Relaxed structures: LaPtNiSi2

Films of LaPtNiSi2 with (100) faces were cut to different thicknesses. Each has the bulk's composition, and bare surfaces. The in-plane lattice was held at the bulk's, and all atoms relaxed.

The (100) surface of LaPtNiSi2 (I4mm), 4.2 Å film, relaxed in PBEsol (Quantum ESPRESSO):
10
Lattice="4.1702 0 0 0 9.7947 0 0 0 15.0847" pbc="T T F"
Si 0 2.337 6.471
La 2.085 4.884 6.542
Si 0 7.359 6.478
Pt 2.085 8.565 6.579
Ni 2.085 1.343 6.65
Ni 0 6.24 8.434
Pt 0 3.667 8.506
La 0 9.781 8.543
Si 2.085 2.461 8.607
Si 2.085 7.235 8.614

The (100) surface of LaPtNiSi2 (I4mm), 6.3 Å film, relaxed in PBEsol (Quantum ESPRESSO):
15
Lattice="4.1702 0 0 0 9.7947 0 0 0 17.1694" pbc="T T F"
Si 0 2.372 6.478
La 2.085 4.868 6.511
Si 0 7.322 6.547
Ni 2.085 1.388 6.647
Pt 2.085 8.524 6.621
La 0 0.029 8.585
Si 2.085 2.488 8.585
Pt 0 3.696 8.585
Ni 0 6.22 8.585
Si 2.085 7.182 8.585
Ni 2.085 1.388 10.523
Pt 2.085 8.524 10.548
Si 0 7.322 10.623
Si 0 2.372 10.692
La 2.085 4.868 10.658

The (100) surface of LaPtNiSi2 (I4mm), 8.3 Å film, relaxed in PBEsol (Quantum ESPRESSO):
20
Lattice="4.1702 0 0 0 9.7947 0 0 0 19.2542" pbc="T T F"
Si 0 2.363 6.493
Si 0 7.329 6.546
Ni 2.085 1.381 6.632
La 2.085 4.879 6.567
Pt 2.085 8.52 6.555
La 0 0.019 8.565
Si 2.085 2.428 8.63
Pt 0 3.662 8.601
Ni 0 6.232 8.595
Si 2.085 7.263 8.582
Si 0 7.325 10.624
Ni 2.085 1.335 10.659
Si 0 2.366 10.673
La 2.085 4.916 10.689
Pt 2.085 8.56 10.653
Ni 0 6.278 12.622
Si 2.085 2.432 12.708
Pt 0 3.622 12.699
La 0 9.776 12.687
Si 2.085 7.26 12.761
